Relaxed structures: CH2N4

In CH2N4, every N atom was replaced by P or As. Each began in the structure of CH2N4, and the atoms and the lattice relaxed within its symmetry.

CH2N4 (P1), relaxed in rev-vdW-DF2 (VASP):
7
Lattice="3.5709 0.078 -0.0034 -0.8098 4.6001 0.0096 -1.4494 -1.7751 4.3393" pbc="T T T"
N 0.906 1.956 0.299
N -0.007 0.296 1.267
N 0.556 1.507 1.469
H -0.385 -0.241 2.109
N -0.876 -0.72 3.672
H 0.914 2.036 3.84
C 2.127 -1.669 4.292

CH2N4 (P1), relaxed in HSE06+D3(BJ) (VASP):
7
Lattice="3.6791 0.0453 0.0113 -0.8761 4.5885 0.0127 -1.4598 -1.7487 4.3118" pbc="T T T"
N 0.923 1.925 0.305
N -0.007 0.301 1.261
N 0.568 1.486 1.459
H -0.385 -0.225 2.087
N -0.877 -0.706 3.66
H 0.932 2.035 3.838
C 2.221 -1.672 4.283

CH2P4 (P1), relaxed in r2SCAN+D3(BJ) (GPAW):
7
Lattice="4.0907 -0.1153 -0.3126 -1.2748 6.0899 -0.3417 -2.0023 -2.642 5.7459" pbc="T T T"
P 0.984 2.789 0.38
P 0.338 -0.06 1.38
H -1.454 5.026 1.875
P 1.272 1.639 2.117
P 1.89 -1.118 4.472
H -0.225 2.688 4.562
C 1.638 -2.592 5.326
